Relaxed structures: Ni3Sn

Hydrostatic pressure was applied to Ni3Sn. The atoms and the lattice relaxed at each pressure.

Ni3Sn (Fm-3m), unstable to distortion according to a learned potential, relaxed in r2SCAN (VASP):
{"group": "Fm-3m", "cell": {"a": 5.869}, "sites": [["Ni", "4a", 0, 0, 0], ["Ni", "8c", 0.25, 0.25, 0.25], ["Sn", "4b", 0, 0, 0.5]]}

Ni3Sn (Fm-3m), unstable to distortion according to a learned potential, relaxed in optB88-vdW (VASP):
{"group": "Fm-3m", "cell": {"a": 5.93}, "sites": [["Ni", "4a", 0, 0, 0], ["Ni", "8c", 0.25, 0.25, 0.25], ["Sn", "4b", 0, 0, 0.5]]}

Ni3Sn (Fm-3m), at 4 GPa, relaxed in r2SCAN (VASP):
{"group": "Fm-3m", "cell": {"a": 5.829}, "sites": [["Ni", "4a", 0, 0, 0], ["Ni", "8c", 0.25, 0.25, 0.25], ["Sn", "4b", 0, 0, 0.5]]}

Ni3Sn (Fm-3m), at 4 GPa, relaxed in PBEsol (GPAW):
{"group": "Fm-3m", "cell": {"a": 5.806}, "sites": [["Ni", "4a", 0, 0, 0], ["Ni", "8c", 0.25, 0.25, 0.25], ["Sn", "4b", 0, 0, 0.5]]}

Ni3Sn (Fm-3m), at 8 GPa, relaxed in r2SCAN (VASP):
{"group": "Fm-3m", "cell": {"a": 5.792}, "sites": [["Ni", "4a", 0, 0, 0], ["Ni", "8c", 0.25, 0.25, 0.25], ["Sn", "4b", 0, 0, 0.5]]}

Ni3Sn (Fm-3m), at 8 GPa, relaxed in PBEsol (GPAW):
{"group": "Fm-3m", "cell": {"a": 5.77}, "sites": [["Ni", "4a", 0, 0, 0], ["Ni", "8c", 0.25, 0.25, 0.25], ["Sn", "4b", 0, 0, 0.5]]}

Ni3Sn (Fm-3m), at 16 GPa, relaxed in r2SCAN (VASP):
{"group": "Fm-3m", "cell": {"a": 5.728}, "sites": [["Ni", "4a", 0, 0, 0], ["Ni", "8c", 0.25, 0.25, 0.25], ["Sn", "4b", 0, 0, 0.5]]}

Ni3Sn (Fm-3m), at 16 GPa, relaxed in PBEsol (GPAW):
{"group": "Fm-3m", "cell": {"a": 5.708}, "sites": [["Ni", "4a", 0, 0, 0], ["Ni", "8c", 0.25, 0.25, 0.25], ["Sn", "4b", 0, 0, 0.5]]}

Ni3Sn (Fm-3m), at 16 GPa, relaxed in optB88-vdW (VASP):
{"group": "Fm-3m", "cell": {"a": 5.773}, "sites": [["Ni", "4a", 0, 0, 0], ["Ni", "8c", 0.25, 0.25, 0.25], ["Sn", "4b", 0, 0, 0.5]]}
